Trigonal Ca2Rh3Ni from first principles

The starting structure is a calculated one from the Alexandria database (agm005842795).

How was it computed?
Our DFT code relaxed the cell in r2SCAN, with our DFT code's soft PAW datasets, plane waves to 500 eV, Gaussian smearing of 0.1 eV. A copy was also relaxed with the hybrid HSE06 (our DFT code), PBEsol (our DFT code) and the machine-learned potential PET-OMat-S.

Computing times, on virtual CPUs of a shared Intel Xeon server
Method | k-points | One run
r2SCAN (our DFT code) | 9×9×9 | 1.7 min on 1 CPU
PBEsol (our DFT code) | 9×9×9 | 66 s on 1 CPU
MGGAC (VASP) | 9×9×9 | not given
r2SCAN+rVV10 (our DFT code) | 9×9×9 | 61 s on 1 CPU
HSE06 (our DFT code) | 7×7×7 | 90 s on 4 CPUs
PET-OMat-S | n/a | under 1 s on 1 CPU
One run is the wall time to compute the 6-atom cell from scratch, at fixed geometry with those k-points, plus any analysis of its bands, orbitals and charges, which differs between methods.

The properties listed below are for a state with no moment on Ni. HSE06 tends to make a metal's bands too wide and its moments too large, so a GGA is often nearer to measurement. The density of states is a broadened average over interpolated bands, and can be 20% or more from the value at the Fermi level itself. The k-mesh alone can make changes of about 3% in the density of states, so its trend here is hardly resolved.

What does the calculation predict?
Property | r2SCAN | HSE06 | PBEsol | PET-OMat-S
Formation energy (eV/atom) | −0.398 | −0.390 | −0.351 | −0.383
Volume per atom (Å³) | 16.90 | 16.89 | 16.57 | 17.32
Bulk modulus (GPa) | n/a | 125 | 133 | 114
Density of states at E_F (states/eV per atom) | 0.82 | 0.57 | 0.90 | n/a
Shear modulus (GPa) | n/a | 55 | 57 | 54
Debye temperature from elasticity (K) | n/a | 356 | 361 | 354
Highest phonon at Γ (cm⁻¹) | 257 | 253 | 268 | 252

It has no band gap in r2SCAN, and the states at the Fermi level are mainly Rh d. It has none in HSE06 either.

What is known of its stability?
At 0 K, r2SCAN finds no imaginary vibration at the zone centre.

Where are the atoms?
{"space_group": "R-3m (No. 166, hexagonal axes)", "abc_angstrom": [5.308, 5.308, 12.466], "angles": [90, 90, 120], "sites": [["Ca", "6c", 0, 0, 0.3746], ["Ni", "3a", 0, 0, 0], ["Rh", "9d", 0, 0.5, 0.5]]}